Relaxed structures: ZrRhAg2

In ZrRhAg2, every Rh atom was replaced by Cu, Ru or Pd. Each began in the structure of ZrRhAg2, and the atoms and the lattice relaxed within its symmetry.

ZrRhAg2 (I4/mmm), relaxed in LDA (VASP):
{"group": "I4/mmm", "cell": {"a": 3.795, "c": 8.946}, "sites": [["Ag", "4d", 0, 0.5, 0.25], ["Rh", "2b", 0, 0, 0.5], ["Zr", "2a", 0, 0, 0]]}

ZrRhAg2 (I4/mmm), relaxed in BEEF-vdW (VASP):
{"group": "I4/mmm", "cell": {"a": 3.899, "c": 9.317}, "sites": [["Ag", "4d", 0, 0.5, 0.25], ["Rh", "2b", 0, 0, 0.5], ["Zr", "2a", 0, 0, 0]]}

ZrRhAg2 (I4/mmm), relaxed in MS2 (GPAW):
{"group": "I4/mmm", "cell": {"a": 3.843, "c": 9.05}, "sites": [["Ag", "4d", 0, 0.5, 0.25], ["Rh", "2b", 0, 0, 0.5], ["Zr", "2a", 0, 0, 0]]}

ZrRhAg2 (I4/mmm), relaxed in HSE06 (our DFT code):
{"group": "I4/mmm", "cell": {"a": 3.83, "c": 9.251}, "sites": [["Ag", "4d", 0, 0.5, 0.25], ["Rh", "2b", 0, 0, 0.5], ["Zr", "2a", 0, 0, 0]]}

ZrCuAg2 (I4/mmm), relaxed in PBEsol (our DFT code):
{"group": "I4/mmm", "cell": {"a": 4.164, "c": 7.697}, "sites": [["Ag", "4d", 0, 0.5, 0.25], ["Cu", "2b", 0, 0, 0.5], ["Zr", "2a", 0, 0, 0]]}

ZrCuAg2 (I4/mmm), relaxed in LDA (VASP):
{"group": "I4/mmm", "cell": {"a": 4.133, "c": 7.592}, "sites": [["Ag", "4d", 0, 0.5, 0.25], ["Cu", "2b", 0, 0, 0.5], ["Zr", "2a", 0, 0, 0]]}

ZrCuAg2 (I4/mmm), relaxed in BEEF-vdW (VASP):
{"group": "I4/mmm", "cell": {"a": 4.252, "c": 7.958}, "sites": [["Ag", "4d", 0, 0.5, 0.25], ["Cu", "2b", 0, 0, 0.5], ["Zr", "2a", 0, 0, 0]]}

ZrCuAg2 (I4/mmm), relaxed in MS2 (GPAW):
{"group": "I4/mmm", "cell": {"a": 4.167, "c": 7.745}, "sites": [["Ag", "4d", 0, 0.5, 0.25], ["Cu", "2b", 0, 0, 0.5], ["Zr", "2a", 0, 0, 0]]}

ZrCuAg2 (I4/mmm), relaxed in HSE06 (our DFT code):
{"group": "I4/mmm", "cell": {"a": 4.252, "c": 7.691}, "sites": [["Ag", "4d", 0, 0.5, 0.25], ["Cu", "2b", 0, 0, 0.5], ["Zr", "2a", 0, 0, 0]]}

ZrRuAg2 (I4/mmm), relaxed in PBEsol (our DFT code):
{"group": "I4/mmm", "cell": {"a": 3.811, "c": 9.068}, "sites": [["Ag", "4d", 0, 0.5, 0.25], ["Ru", "2b", 0, 0, 0.5], ["Zr", "2a", 0, 0, 0]]}

ZrRuAg2 (I4/mmm), relaxed in LDA (VASP):
{"group": "I4/mmm", "cell": {"a": 3.782, "c": 8.981}, "sites": [["Ag", "4d", 0, 0.5, 0.25], ["Ru", "2b", 0, 0, 0.5], ["Zr", "2a", 0, 0, 0]]}

ZrRuAg2 (I4/mmm), relaxed in BEEF-vdW (VASP):
{"group": "I4/mmm", "cell": {"a": 3.878, "c": 9.371}, "sites": [["Ag", "4d", 0, 0.5, 0.25], ["Ru", "2b", 0, 0, 0.5], ["Zr", "2a", 0, 0, 0]]}

ZrRuAg2 (I4/mmm), relaxed in MS2 (GPAW):
{"group": "I4/mmm", "cell": {"a": 3.829, "c": 9.054}, "sites": [["Ag", "4d", 0, 0.5, 0.25], ["Ru", "2b", 0, 0, 0.5], ["Zr", "2a", 0, 0, 0]]}

ZrRuAg2 (I4/mmm), relaxed in HSE06 (our DFT code):
{"group": "I4/mmm", "cell": {"a": 3.808, "c": 9.308}, "sites": [["Ag", "4d", 0, 0.5, 0.25], ["Ru", "2b", 0, 0, 0.5], ["Zr", "2a", 0, 0, 0]]}

ZrPdAg2 (I4/mmm), relaxed in PBEsol (our DFT code):
{"group": "I4/mmm", "cell": {"a": 3.996, "c": 8.533}, "sites": [["Ag", "4d", 0, 0.5, 0.25], ["Pd", "2b", 0, 0, 0.5], ["Zr", "2a", 0, 0, 0]]}

ZrPdAg2 (I4/mmm), relaxed in LDA (VASP):
{"group": "I4/mmm", "cell": {"a": 3.962, "c": 8.443}, "sites": [["Ag", "4d", 0, 0.5, 0.25], ["Pd", "2b", 0, 0, 0.5], ["Zr", "2a", 0, 0, 0]]}

ZrPdAg2 (I4/mmm), relaxed in BEEF-vdW (VASP):
{"group": "I4/mmm", "cell": {"a": 4.084, "c": 8.784}, "sites": [["Ag", "4d", 0, 0.5, 0.25], ["Pd", "2b", 0, 0, 0.5], ["Zr", "2a", 0, 0, 0]]}

ZrPdAg2 (I4/mmm), relaxed in MS2 (GPAW):
{"group": "I4/mmm", "cell": {"a": 4.009, "c": 8.551}, "sites": [["Ag", "4d", 0, 0.5, 0.25], ["Pd", "2b", 0, 0, 0.5], ["Zr", "2a", 0, 0, 0]]}

ZrPdAg2 (I4/mmm), relaxed in HSE06 (our DFT code):
{"group": "I4/mmm", "cell": {"a": 4.025, "c": 8.679}, "sites": [["Ag", "4d", 0, 0.5, 0.25], ["Pd", "2b", 0, 0, 0.5], ["Zr", "2a", 0, 0, 0]]}
